Computed properties of Sn2ZnO3 (Cmm2)

The starting structure is that of SnO (P4/nmm), with 1/3 of the Sn replaced by Zn in one ordered arrangement.

The geometry is from r2SCAN+D3(BJ) (VASP, 520 eV cutoff) under symmetry constraints. Single-point runs followed with the hybrid PBE0@PBE (GPAW). Values from PBE+D3(BJ) (GPAW) follow a separate relaxation.

Computing times, on virtual CPUs of a shared server
Method | k-points | One run
r2SCAN+D3(BJ) (VASP) | 5×5×6 | not given
r2SCAN+D3(BJ) (GPAW) | 5×5×6 | 29 min on 8 CPUs
PBE+D3(BJ) (GPAW) | 5×5×6 | 3.7 min on 8 CPUs
PBE0@PBE (GPAW) | 3×3×3 | 4.8 min on 6 CPUs
One run is the wall time to compute the 12-atom cell from scratch, at fixed geometry with those k-points, plus any analysis of its bands, orbitals and charges, which differs between methods.

A machine-learned potential finds that this structure, once disturbed, distorts and gains at least 50 meV per atom. The PBE0@PBE k-mesh misses a band edge, which was reached by a step of 0.34 eV along the r2SCAN+D3(BJ) bands.

Property | r2SCAN+D3(BJ) | PBE0@PBE | PBE+D3(BJ)
Band gap (eV) | 0.78 | 1.74 | 0.68
Formation energy (eV/atom) | −1.334 | n/a | −1.207
Volume per atom (Å³) | 16.95 | n/a | 17.06
Harmonic-mean electron mass (m_e) | 0.489 | n/a | 0.496
Harmonic-mean hole mass (m_e) | 0.39 | n/a | 0.40

In r2SCAN+D3(BJ) the gap is indirect; the valence edge is mainly Sn s and O p.

At 0 K, the machine-learned potential SevenNet-l3i5+D3(BJ) finds a vibration that is very soft or unstable.

data_Sn2ZnO3
_symmetry_space_group_name_H-M 'Cmm2'
_symmetry_Int_Tables_number 35
_cell_length_a 5.386
_cell_length_b 16.165
_cell_length_c 4.672
_cell_angle_alpha 90
_cell_angle_beta 90
_cell_angle_gamma 90
loop_
_atom_site_label
_atom_site_fract_x
_atom_site_fract_y
_atom_site_fract_z
O1 0.2518 0.0826 0.0202
O2 0.25 0.25 0.0136
Zn1 0 0.167 0.1403
Sn1 0 0.5 0.2709
Sn2 0 0 0.7813
Sn3 0 0.3347 0.7797